Relaxed structures: Mn3NP

In Mn3NP, the spins of the Mn atoms were started parallel, alternating in sign from one plane of Mn to the next, or absent. The atoms, the lattice and the sizes of the moments relaxed in each state.

Mn3NP (Cmcm), spins ferromagnetic, relaxed in r2SCAN:
{"group": "Cmcm", "cell": {"a": 3.037, "b": 9.747, "c": 7.374}, "sites": [["Mn", "4c", 0, 0.0486, 0.75], ["Mn", "8f", 0, 0.3606, 0.5591], ["N", "4a", 0, 0, 0], ["P", "4c", 0, 0.2655, 0.25]]}

Mn3NP (Cmcm), spins ferromagnetic, relaxed in PBEsol:
{"group": "Cmcm", "cell": {"a": 2.934, "b": 9.706, "c": 6.989}, "sites": [["Mn", "4c", 0, 0.0615, 0.75], ["Mn", "8f", 0, 0.3638, 0.549], ["N", "4a", 0, 0, 0], ["P", "4c", 0, 0.255, 0.25]]}

Mn3NP (Cmcm), spins ferromagnetic, relaxed in r2SCAN+rVV10:
{"group": "Cmcm", "cell": {"a": 3.024, "b": 9.688, "c": 7.351}, "sites": [["Mn", "4c", 0, 0.0487, 0.75], ["Mn", "8f", 0, 0.3605, 0.5586], ["N", "4a", 0, 0, 0], ["P", "4c", 0, 0.265, 0.25]]}

Mn3NP (Cmcm), spins ferromagnetic, relaxed in HSE06 (doubtful):
{"group": "Cmcm", "cell": {"a": 3.322, "b": 10.817, "c": 7.834}, "sites": [["Mn", "4c", 0, 0.0454, 0.75], ["Mn", "8f", 0, 0.372, 0.5634], ["N", "4a", 0, 0, 0], ["P", "4c", 0, 0.2597, 0.25]]}

Mn3NP (Cmcm), spins ferromagnetic, relaxed in HSE12 (doubtful):
{"group": "Cmcm", "cell": {"a": 3.328, "b": 10.878, "c": 7.83}, "sites": [["Mn", "4c", 0, 0.0439, 0.75], ["Mn", "8f", 0, 0.3723, 0.5624], ["N", "4a", 0, 0, 0], ["P", "4c", 0, 0.2607, 0.25]]}

Mn3NP (Cmcm), spins alternating (100) planes, relaxed in r2SCAN:
{"group": "Cmcm", "cell": {"a": 3.17, "b": 10.422, "c": 7.307}, "sites": [["Mn", "4c", 0, 0.0528, 0.25], ["Mn", "8f", 0, 0.3648, 0.0547], ["N", "4a", 0, 0, 0], ["P", "4c", 0, 0.2637, 0.75]]}

Mn3NP (Cmcm), spins alternating (100) planes, relaxed in PBEsol:
{"group": "Cmcm", "cell": {"a": 2.967, "b": 9.785, "c": 6.915}, "sites": [["Mn", "4c", 0, 0.0611, 0.25], ["Mn", "8f", 0, 0.3658, 0.0545], ["N", "4a", 0, 0, 0], ["P", "4c", 0, 0.2575, 0.75]]}

Mn3NP (Cmcm), spins alternating (100) planes, relaxed in r2SCAN+rVV10:
{"group": "Cmcm", "cell": {"a": 3.143, "b": 10.346, "c": 7.276}, "sites": [["Mn", "4c", 0, 0.053, 0.25], ["Mn", "8f", 0, 0.3643, 0.0553], ["N", "4a", 0, 0, 0], ["P", "4c", 0, 0.2634, 0.75]]}

Mn3NP (Cmcm), spins alternating (100) planes, relaxed in HSE06:
{"group": "Cmcm", "cell": {"a": 3.33, "b": 10.769, "c": 7.549}, "sites": [["Mn", "4c", 0, 0.0544, 0.25], ["Mn", "8f", 0, 0.3682, 0.0477], ["N", "4a", 0, 0, 0], ["P", "4c", 0, 0.261, 0.75]]}

Mn3NP (Cmcm), spins alternating (100) planes, relaxed in HSE12:
{"group": "Cmcm", "cell": {"a": 3.361, "b": 10.837, "c": 7.599}, "sites": [["Mn", "4c", 0, 0.0564, 0.25], ["Mn", "8f", 0, 0.3686, 0.0472], ["N", "4a", 0, 0, 0], ["P", "4c", 0, 0.2599, 0.75]]}

Mn3NP (Cmcm), no spin, relaxed in r2SCAN (doubtful):
{"group": "Cmcm", "cell": {"a": 2.939, "b": 9.708, "c": 6.87}, "sites": [["Mn", "4c", 0, 0.062, 0.75], ["Mn", "8f", 0, 0.3743, 0.5448], ["N", "4a", 0, 0, 0], ["P", "4c", 0, 0.2564, 0.25]]}

Mn3NP (Cmcm), no spin, relaxed in PBEsol:
{"group": "Cmcm", "cell": {"a": 2.93, "b": 9.612, "c": 6.862}, "sites": [["Mn", "4c", 0, 0.062, 0.75], ["Mn", "8f", 0, 0.3747, 0.5451], ["N", "4a", 0, 0, 0], ["P", "4c", 0, 0.2551, 0.25]]}

Mn3NP (Cmcm), no spin, relaxed in r2SCAN+rVV10:
{"group": "Cmcm", "cell": {"a": 2.929, "b": 9.684, "c": 6.862}, "sites": [["Mn", "4c", 0, 0.0619, 0.75], ["Mn", "8f", 0, 0.3741, 0.5449], ["N", "4a", 0, 0, 0], ["P", "4c", 0, 0.2561, 0.25]]}

Mn3NP (Cmcm), no spin, relaxed in HSE06:
{"group": "Cmcm", "cell": {"a": 2.957, "b": 9.49, "c": 6.824}, "sites": [["Mn", "4c", 0, 0.0577, 0.75], ["Mn", "8f", 0, 0.3729, 0.5414], ["N", "4a", 0, 0, 0], ["P", "4c", 0, 0.2545, 0.25]]}

Mn3NP (Cmcm), no spin, relaxed in HSE12:
{"group": "Cmcm", "cell": {"a": 2.953, "b": 9.451, "c": 6.81}, "sites": [["Mn", "4c", 0, 0.0577, 0.75], ["Mn", "8f", 0, 0.3727, 0.5408], ["N", "4a", 0, 0, 0], ["P", "4c", 0, 0.2536, 0.25]]}
